Relaxed structures: Cd3SSeTe

The S and Se atoms of Cd3SSeTe were arranged in different patterns on the sites that they share. All patterns used one cell of 12 atoms with 4 of these sites, and the atoms and the lattice relaxed.

Cd3SSeTe (P1), Cm order with 71% unlike pairs, relaxed in PBEsol (VASP):
12
Lattice="-2.6079 -4.3403 5.5352 2.6077 -4.3397 -5.5347 7.1976 2.1701 0.0122" pbc="T T T"
Cd 6.387 -4.339 -3.588
S 5.869 -2.169 -2.329
Cd 3.408 -6.509 -1.745
Cd 3.409 -2.169 -1.745
Se 2.647 -4.34 -0.438
Se 2.647 0 -0.438
Cd 7.21 -2.171 -0.183
Te 6.528 -4.341 1.414
Te 6.528 -0.001 1.414
Cd 3.779 -4.34 1.947
S 3.262 -2.17 3.206
Cd 4.602 -2.171 5.352

Cd3SSeTe (Cm), Cm order with 57% unlike pairs, relaxed in PBEsol (VASP):
{"group": "Cm", "cell": {"a": 7.502, "b": 13.025, "c": 7.506, "beta": 109.26}, "sites": [["Cd", "2a", 0.4812, 0, 0.5194], ["Cd", "2a", 0.4863, 0.5, 0.0145], ["Cd", "4b", 0.012, 0.1795, 0.5041], ["Cd", "4b", 0.4997, 0.174, 0.985], ["S", "4b", 0.3732, 0.1681, 0.626], ["Se", "4b", 0.3724, 0.3297, 0.1297], ["Te", "2a", 0.3751, 0.5, 0.6235], ["Te", "2a", 0.3764, 0, 0.1271]]}
